Relaxed structures: KYbBr3

Biaxial strain was applied to KYbBr3 in the (111) plane. Positive strain is tensile. The atoms and the rest of the lattice relaxed, so that the only stress is the imposed one.

KYbBr3 (Pm-3m), unstable to distortion according to a learned potential, relaxed in GAM (VASP):
{"group": "Pm-3m", "cell": {"a": 5.715}, "sites": [["Br", "3c", 0, 0.5, 0.5], ["K", "1a", 0, 0, 0], ["Yb", "1b", 0.5, 0.5, 0.5]]}

KYbBr3 (Pm-3m), unstable to distortion according to a learned potential, relaxed in ωB97X (VASP):
{"group": "Pm-3m", "cell": {"a": 5.663}, "sites": [["Br", "3c", 0, 0.5, 0.5], ["K", "1a", 0, 0, 0], ["Yb", "1b", 0.5, 0.5, 0.5]]}

KYbBr3 (Pm-3m), -0.75% biaxial strain in the (111) plane, relaxed in HSE06 (VASP):
{"group": "R-3m", "cell": {"a": 7.918, "c": 9.854}, "sites": [["Br", "9e", 0, 0.5, 0], ["K", "3a", 0, 0, 0], ["Yb", "3b", 0, 0, 0.5]]}

KYbBr3 (Pm-3m), -0.75% biaxial strain in the (111) plane, relaxed in PBEsol (VASP):
{"group": "R-3m", "cell": {"a": 7.79, "c": 9.7}, "sites": [["Br", "9e", 0, 0.5, 0], ["K", "3a", 0, 0, 0], ["Yb", "3b", 0, 0, 0.5]]}

KYbBr3 (Pm-3m), -0.75% biaxial strain in the (111) plane, relaxed in r2SCAN (VASP):
{"group": "R-3m", "cell": {"a": 7.855, "c": 9.773}, "sites": [["Br", "9e", 0, 0.5, 0], ["K", "3a", 0, 0, 0], ["Yb", "3b", 0, 0, 0.5]]}

KYbBr3 (Pm-3m), -0.75% biaxial strain in the (111) plane, relaxed in GAM (VASP):
{"group": "R-3m", "cell": {"a": 8.022, "c": 9.985}, "sites": [["Br", "9e", 0, 0.5, 0], ["K", "3a", 0, 0, 0], ["Yb", "3b", 0, 0, 0.5]]}

KYbBr3 (Pm-3m), -0.75% biaxial strain in the (111) plane, relaxed in ωB97X (VASP):
{"group": "R-3m", "cell": {"a": 7.948, "c": 9.891}, "sites": [["Br", "9e", 0, 0.5, 0], ["K", "3a", 0, 0, 0], ["Yb", "3b", 0, 0, 0.5]]}

KYbBr3 (Pm-3m), +0.75% biaxial strain in the (111) plane, relaxed in HSE06 (VASP):
{"group": "R-3m", "cell": {"a": 8.038, "c": 9.69}, "sites": [["Br", "9e", 0, 0.5, 0], ["K", "3a", 0, 0, 0], ["Yb", "3b", 0, 0, 0.5]]}

KYbBr3 (Pm-3m), +0.75% biaxial strain in the (111) plane, relaxed in PBEsol (VASP):
{"group": "R-3m", "cell": {"a": 7.908, "c": 9.529}, "sites": [["Br", "9e", 0, 0.5, 0], ["K", "3a", 0, 0, 0], ["Yb", "3b", 0, 0, 0.5]]}

KYbBr3 (Pm-3m), +0.75% biaxial strain in the (111) plane, relaxed in r2SCAN (VASP):
{"group": "R-3m", "cell": {"a": 7.973, "c": 9.612}, "sites": [["Br", "9e", 0, 0.5, 0], ["K", "3a", 0, 0, 0], ["Yb", "3b", 0, 0, 0.5]]}

KYbBr3 (Pm-3m), +0.75% biaxial strain in the (111) plane, relaxed in GAM (VASP):
{"group": "R-3m", "cell": {"a": 8.143, "c": 9.816}, "sites": [["Br", "9e", 0, 0.5, 0], ["K", "3a", 0, 0, 0], ["Yb", "3b", 0, 0, 0.5]]}

KYbBr3 (Pm-3m), +0.75% biaxial strain in the (111) plane, relaxed in ωB97X (VASP):
{"group": "R-3m", "cell": {"a": 8.069, "c": 9.724}, "sites": [["Br", "9e", 0, 0.5, 0], ["K", "3a", 0, 0, 0], ["Yb", "3b", 0, 0, 0.5]]}

KYbBr3 (Pm-3m), +1.5% biaxial strain in the (111) plane, relaxed in HSE06 (VASP):
{"group": "R-3m", "cell": {"a": 8.097, "c": 9.612}, "sites": [["Br", "9e", 0, 0.5, 0], ["K", "3a", 0, 0, 0], ["Yb", "3b", 0, 0, 0.5]]}

KYbBr3 (Pm-3m), +1.5% biaxial strain in the (111) plane, relaxed in PBEsol (VASP):
{"group": "R-3m", "cell": {"a": 7.967, "c": 9.447}, "sites": [["Br", "9e", 0, 0.5, 0], ["K", "3a", 0, 0, 0], ["Yb", "3b", 0, 0, 0.5]]}

KYbBr3 (Pm-3m), +1.5% biaxial strain in the (111) plane, relaxed in r2SCAN (VASP):
{"group": "R-3m", "cell": {"a": 8.033, "c": 9.534}, "sites": [["Br", "9e", 0, 0.5, 0], ["K", "3a", 0, 0, 0], ["Yb", "3b", 0, 0, 0.5]]}

KYbBr3 (Pm-3m), +1.5% biaxial strain in the (111) plane, relaxed in GAM (VASP):
{"group": "R-3m", "cell": {"a": 8.204, "c": 9.735}, "sites": [["Br", "9e", 0, 0.5, 0], ["K", "3a", 0, 0, 0], ["Yb", "3b", 0, 0, 0.5]]}

KYbBr3 (Pm-3m), +1.5% biaxial strain in the (111) plane, relaxed in ωB97X (VASP):
{"group": "R-3m", "cell": {"a": 8.129, "c": 9.643}, "sites": [["Br", "9e", 0, 0.5, 0], ["K", "3a", 0, 0, 0], ["Yb", "3b", 0, 0, 0.5]]}

KYbBr3 (Pm-3m), +1.5% biaxial strain in the (111) plane, other dimensions held, relaxed in HSE06 (VASP):
{"group": "R-3m", "cell": {"a": 8.097, "c": 9.771}, "sites": [["Br", "9e", 0, 0.5, 0], ["K", "3a", 0, 0, 0], ["Yb", "3b", 0, 0, 0.5]]}

KYbBr3 (Pm-3m), +1.5% biaxial strain in the (111) plane, other dimensions held, relaxed in PBEsol (VASP):
{"group": "R-3m", "cell": {"a": 7.967, "c": 9.613}, "sites": [["Br", "9e", 0, 0.5, 0], ["K", "3a", 0, 0, 0], ["Yb", "3b", 0, 0, 0.5]]}

KYbBr3 (Pm-3m), +1.5% biaxial strain in the (111) plane, other dimensions held, relaxed in r2SCAN (VASP):
{"group": "R-3m", "cell": {"a": 8.033, "c": 9.693}, "sites": [["Br", "9e", 0, 0.5, 0], ["K", "3a", 0, 0, 0], ["Yb", "3b", 0, 0, 0.5]]}

KYbBr3 (Pm-3m), +1.5% biaxial strain in the (111) plane, other dimensions held, relaxed in GAM (VASP):
{"group": "R-3m", "cell": {"a": 8.204, "c": 9.899}, "sites": [["Br", "9e", 0, 0.5, 0], ["K", "3a", 0, 0, 0], ["Yb", "3b", 0, 0, 0.5]]}

KYbBr3 (Pm-3m), +1.5% biaxial strain in the (111) plane, other dimensions held, relaxed in ωB97X (VASP):
{"group": "R-3m", "cell": {"a": 8.129, "c": 9.808}, "sites": [["Br", "9e", 0, 0.5, 0], ["K", "3a", 0, 0, 0], ["Yb", "3b", 0, 0, 0.5]]}
